Relaxed structures: SrCa5

Films of SrCa5 with (100) faces were cut to different thicknesses. Each has the bulk's composition, and bare surfaces. Indices refer to the conventional cell of the ordered crystal (C2/m). On the cubic axes of the simpler crystal in which Ca and Sr aren't told apart, (100) is of the type {111}. The in-plane lattice was held at the bulk's, and all atoms relaxed.

The (100) surface of SrCa5 (C2/m), 6.5 Å film, relaxed in PBE:
12
Lattice="11.9179 0 0 0 6.8449 0 0 0 16.2416" pbc="T T F"
Sr 0 2.288 6.329
Ca 2.04 5.713 6.596
Ca 9.878 5.713 6.596
Ca 4.02 2.3 6.668
Ca 7.898 2.3 6.668
Ca 5.959 5.731 6.699
Ca 0 4.577 9.543
Ca 1.939 1.163 9.574
Ca 9.979 1.163 9.574
Ca 3.919 4.594 9.646
Ca 7.999 4.594 9.646
Sr 5.959 1.175 9.913

The (100) surface of SrCa5 (C2/m), 9.7 Å film, relaxed in PBE:
18
Lattice="11.9179 0 0 0 6.8449 0 0 0 19.4833" pbc="T T F"
Sr 0 2.313 6.415
Ca 3.995 2.306 6.595
Ca 7.923 2.306 6.595
Ca 5.959 5.69 6.611
Ca 2.034 5.733 6.663
Ca 9.884 5.733 6.663
Ca 1.957 1.168 9.742
Sr 5.959 1.168 9.742
Ca 9.961 1.168 9.742
Ca 0 4.59 9.742
Ca 3.95 4.59 9.742
Ca 7.968 4.59 9.742
Ca 2.034 3.447 12.82
Ca 9.884 3.447 12.82
Ca 3.995 0.03 12.889
Ca 7.923 0.03 12.889
Ca 5.959 3.49 12.872
Sr 0 0.023 13.069

The (100) surface of SrCa5 (C2/m), 13.0 Å film, relaxed in PBE:
24
Lattice="11.9179 0 0 0 6.8449 0 0 0 22.7249" pbc="T T F"
Sr 0 2.296 6.345
Ca 3.999 2.317 6.601
Ca 7.918 2.317 6.601
Ca 2.038 5.723 6.643
Ca 9.88 5.723 6.643
Ca 5.959 5.703 6.652
Ca 1.971 1.18 9.701
Ca 9.947 1.18 9.701
Ca 0 4.556 9.701
Sr 5.959 1.192 9.788
Ca 3.938 4.607 9.784
Ca 7.98 4.607 9.784
Sr 0 0.016 12.937
Ca 2.021 3.446 12.941
Ca 9.897 3.446 12.941
Ca 3.988 0.028 13.024
Ca 7.93 0.028 13.024
Ca 5.959 3.497 13.024
Ca 3.921 2.331 16.082
Ca 7.997 2.331 16.082
Ca 0 2.35 16.073
Ca 1.959 5.736 16.124
Ca 9.958 5.736 16.124
Sr 5.959 5.757 16.38
